Relaxed structures: RuCuAl2

In RuCuAl2, every Ru atom was replaced by Ni, Ir or Pt. Each began in the structure of RuCuAl2, and the atoms and the lattice relaxed within its symmetry.

RuCuAl2 (P4/mmm), relaxed in PBEsol (VASP):
{"group": "P4/mmm", "cell": {"a": 4.151, "c": 3.014}, "sites": [["Al", "2f", 0, 0.5, 0], ["Cu", "1b", 0, 0, 0.5], ["Ru", "1d", 0.5, 0.5, 0.5]]}

RuCuAl2 (P4/mmm), relaxed in LDA (GPAW):
{"group": "P4/mmm", "cell": {"a": 4.117, "c": 2.992}, "sites": [["Al", "2f", 0, 0.5, 0], ["Cu", "1b", 0, 0, 0.5], ["Ru", "1d", 0.5, 0.5, 0.5]]}

NiCuAl2 (P4/mmm), relaxed in LDA (GPAW):
{"group": "P4/mmm", "cell": {"a": 4.063, "c": 2.877}, "sites": [["Al", "2f", 0, 0.5, 0], ["Cu", "1b", 0, 0, 0.5], ["Ni", "1d", 0.5, 0.5, 0.5]]}

IrCuAl2 (P4/mmm), relaxed in PBEsol (VASP):
{"group": "P4/mmm", "cell": {"a": 4.236, "c": 2.947}, "sites": [["Al", "2f", 0, 0.5, 0], ["Cu", "1b", 0, 0, 0.5], ["Ir", "1d", 0.5, 0.5, 0.5]]}

IrCuAl2 (P4/mmm), relaxed in LDA (GPAW):
{"group": "P4/mmm", "cell": {"a": 4.202, "c": 2.925}, "sites": [["Al", "2f", 0, 0.5, 0], ["Cu", "1b", 0, 0, 0.5], ["Ir", "1d", 0.5, 0.5, 0.5]]}

PtCuAl2 (P4/mmm), relaxed in LDA (GPAW):
{"group": "P4/mmm", "cell": {"a": 4.059, "c": 3.246}, "sites": [["Al", "2f", 0, 0.5, 0], ["Cu", "1b", 0, 0, 0.5], ["Pt", "1d", 0.5, 0.5, 0.5]]}

PtCuAl2 (P4/mmm), relaxed in r2SCAN (GPAW):
{"group": "P4/mmm", "cell": {"a": 4.113, "c": 3.267}, "sites": [["Al", "2f", 0, 0.5, 0], ["Cu", "1b", 0, 0, 0.5], ["Pt", "1d", 0.5, 0.5, 0.5]]}

NiCuAl2 (P4/mmm), held on the lattice of RuCuAl2, spin-polarized, relaxed in PBEsol (VASP):
{"group": "P4/mmm", "cell": {"a": 4.151, "c": 3.014}, "sites": [["Al", "2f", 0, 0.5, 0], ["Cu", "1b", 0, 0, 0.5], ["Ni", "1d", 0.5, 0.5, 0.5]]}

NiCuAl2 (P4/mmm), held on the lattice of RuCuAl2, spin-polarized, relaxed in LDA (GPAW):
{"group": "P4/mmm", "cell": {"a": 4.117, "c": 2.992}, "sites": [["Al", "2f", 0, 0.5, 0], ["Cu", "1b", 0, 0, 0.5], ["Ni", "1d", 0.5, 0.5, 0.5]]}
